Relaxed structures: BaLaCo2O6

Shear strain was applied to BaLaCo2O6 between [001] and [110]. The strain is the decrease of the right angle between them, in hundredths of a radian. Only the atoms relaxed in the strained cells.

BaLaCo2O6 (P4/mmm), spin-polarized, unstable to distortion according to a learned potential, relaxed in PBE:
{"group": "P4/mmm", "cell": {"a": 3.917, "c": 7.655}, "sites": [["Ba", "1b", 0, 0, 0.5], ["Co", "2h", 0.5, 0.5, 0.2508], ["La", "1a", 0, 0, 0], ["O", "1c", 0.5, 0.5, 0], ["O", "1d", 0.5, 0.5, 0.5], ["O", "4i", 0, 0.5, 0.2306]]}

BaLaCo2O6 (P4/mmm), +1.5% shear strain between [001] and [110], spin-polarized, relaxed in PBE:
{"group": "C2/m", "cell": {"a": 5.54, "b": 5.54, "c": 7.655, "beta": 90.86}, "sites": [["Ba", "2c", 0, 0, 0.5], ["Co", "4i", 0, 0.5, 0.2508], ["La", "2a", 0, 0, 0], ["O", "2b", 0, 0.5, 0], ["O", "2d", 0, 0.5, 0.5], ["O", "8j", 0.2494, 0.2502, 0.7695]]}

BaLaCo2O6 (P4/mmm), +3% shear strain between [001] and [110], spin-polarized, relaxed in PBE:
{"group": "C2/m", "cell": {"a": 5.541, "b": 5.54, "c": 7.656, "beta": 91.72}, "sites": [["Ba", "2c", 0, 0, 0.5], ["Co", "4i", 0, 0.5, 0.2508], ["La", "2a", 0, 0, 0], ["O", "2b", 0, 0.5, 0], ["O", "2d", 0, 0.5, 0.5], ["O", "8j", 0.2488, 0.2504, 0.7695]]}

BaLaCo2O6 (P4/mmm), +4.5% shear strain between [001] and [110], spin-polarized, relaxed in PBE:
{"group": "C2/m", "cell": {"a": 5.541, "b": 5.54, "c": 7.657, "beta": 92.58}, "sites": [["Ba", "2c", 0, 0, 0.5], ["Co", "4i", 0.0001, 0.5, 0.2508], ["La", "2a", 0, 0, 0], ["O", "2b", 0, 0.5, 0], ["O", "2d", 0, 0.5, 0.5], ["O", "8j", 0.2482, 0.2506, 0.7695]]}
